Relaxed structures: La4MgOS6

One point defect at a time was put into La4MgOS6: S vacancy (3-fold site); S vacancy (5-fold site); Mg-on-La antisite (10-fold site). The perfect cell has 24 atoms. Its lattice was held, and the atoms relaxed.

A neutral S vacancy (3-fold site) in La4MgOS6 (P63mc), 24-atom cell, relaxed in PBE:
23
Lattice="0 0 6.8413 9.5516 0 0 4.7758 8.2719 0" pbc="T T T"
Mg 14.322 8.269 0.069
O 4.786 2.763 0.379
La 2.836 1.638 1.22
La 6.688 1.583 1.271
La 4.715 5 1.271
La 9.4 5.427 1.471
S 9.534 2.061 1.874
S 6.552 7.226 1.874
S 12.577 7.261 1.962
S 6.862 3.962 3.063
S 4.758 0.549 3.172
S 2.854 3.846 3.172
Mg 0.017 0.01 3.481
O 9.577 5.53 3.826
La 9.582 3.265 4.636
La 7.618 6.666 4.636
La 11.48 6.628 4.686
La 4.92 2.84 4.864
S 1.731 0.999 5.337
S 7.763 1.069 5.367
S 4.807 6.188 5.367
S 11.419 4.401 6.598
S 9.521 7.688 6.598

A neutral S vacancy (5-fold site) in La4MgOS6 (P63mc), 24-atom cell, relaxed in PBE:
23
Lattice="0 0 6.8413 9.5516 0 0 4.7758 8.2719 0" pbc="T T T"
O 4.776 2.749 0.408
La 2.807 1.635 1.221
La 6.745 1.635 1.221
La 4.776 4.961 1.287
La 9.552 5.792 1.497
S 6.548 7.248 1.916
S 12.555 7.248 1.916
S 4.776 0.423 3.037
Mg 9.552 0.294 3.213
S 2.791 3.782 3.181
S 6.761 3.782 3.181
O 9.552 5.521 3.859
La 7.561 6.603 4.679
La 11.543 6.603 4.679
La 9.552 3.307 4.784
La 4.776 2.595 4.873
S 1.763 1.012 5.33
S 7.788 1.012 5.33
S 4.776 6.123 5.408
S 9.552 7.883 6.451
S 7.67 4.412 6.677
S 11.434 4.412 6.677
Mg 4.776 8.198 6.833

A neutral Mg-on-La antisite (10-fold site) in La4MgOS6 (P63mc), 24-atom cell, spin-polarized, relaxed in PBE:
{"group": "P3m1", "cell": {"a": 9.552, "c": 6.841}, "sites": [["La", "1a", 0, 0, 0.2809], ["La", "3d", 0.0695, 0.5348, 0.333], ["La", "3d", 0.2719, 0.1359, 0.8144], ["Mg", "1b", "1/3", "2/3", 0.8077], ["Mg", "1c", "2/3", "1/3", 0.4823], ["Mg", "1c", "2/3", "1/3", 0.9867], ["O", "1a", 0, 0, 0.9347], ["O", "1b", "1/3", "2/3", 0.4865], ["S", "3d", 0.1339, 0.2679, 0.5328], ["S", "3d", 0.2044, 0.4088, 0.0278], ["S", "3d", 0.4203, 0.2102, 0.2173], ["S", "3d", 0.5466, 0.0931, 0.7168]]}
